Relaxed structures: Ca2PtPd3Ga4

One point defect at a time was put into Ca2PtPd3Ga4: Ga-on-Pd antisite (4-fold site); Ca-on-Pd antisite (5-fold site). The perfect cell has 30 atoms. Its lattice was held, and the atoms relaxed.

Ca2PtPd3Ga4 (P-4m2), relaxed in PBEsol:
{"group": "P-4m2", "cell": {"a": 4.09, "c": 10.916}, "sites": [["Ca", "2g", 0, 0.5, 0.2503], ["Ga", "1c", 0.5, 0.5, 0.5], ["Ga", "1d", 0, 0, 0.5], ["Ga", "2g", 0, 0.5, 0.8663], ["Pd", "1a", 0, 0, 0], ["Pd", "2g", 0, 0.5, 0.6385], ["Pt", "1b", 0.5, 0.5, 0]]}

A neutral Ga-on-Pd antisite (4-fold site) in Ca2PtPd3Ga4 (P-4m2), 30-atom cell, relaxed in PBEsol:
{"group": "C222", "cell": {"a": 5.784, "b": 17.352, "c": 10.916}, "sites": [["Ca", "4k", 0.25, 0.25, 0.2452], ["Ca", "8l", 0.2476, 0.0835, 0.7485], ["Ga", "2a", 0, 0, 0], ["Ga", "2c", 0, 0.5, 0.5], ["Ga", "2d", 0, 0, 0.5], ["Ga", "4h", 0, 0.1691, 0.5], ["Ga", "4h", 0, 0.3304, 0.5], ["Ga", "4k", 0.25, 0.25, 0.8711], ["Ga", "8l", 0.2442, 0.4173, 0.1389], ["Pd", "4g", 0, 0.3354, 0], ["Pd", "4k", 0.25, 0.25, 0.6433], ["Pd", "8l", 0.2488, 0.4148, 0.3656], ["Pt", "2b", 0, 0.5, 0], ["Pt", "4g", 0, 0.1635, 0]]}

A neutral Ca-on-Pd antisite (5-fold site) in Ca2PtPd3Ga4 (P-4m2), 30-atom cell, relaxed in PBEsol:
30
Lattice="4.09 -4.09 0 4.0899 8.1799 0 0 0 10.9164" pbc="T T T"
Pd 4.09 0 0.012
Pt 2.045 2.045 0.012
Pt 6.153 2.054 0.08
Pd 4.095 4.113 0.082
Pt 6.117 6.126 0.08
Pd 4.085 8.157 0.082
Ga 2.045 -0.002 1.493
Ga 6.135 0.001 1.493
Ga 6.135 4.09 1.562
Ca 4.059 -2.081 2.439
Ca 4.121 2.081 2.439
Ca 4.09 6.135 2.787
Pd 5.733 -0.369 3.914
Pd 2.447 0.369 3.914
Pd 6.135 4.09 4.061
Ga 2.357 -1.833 5.075
Ga 0.228 0.301 5.057
Ga 5.823 1.833 5.075
Ga 3.862 3.789 5.057
Ga 2.045 2.045 5.836
Ga 4.09 0 5.864
Ca 4.09 6.135 6.669
Pd 3.92 -2.231 7.057
Pd 4.26 2.231 7.057
Ca 6.056 -0.081 8.383
Ca 2.123 0.081 8.383
Ca 6.135 4.09 8.488
Ga 4.051 -2.085 9.517
Ga 4.129 2.085 9.517
Ga 4.09 6.135 9.514
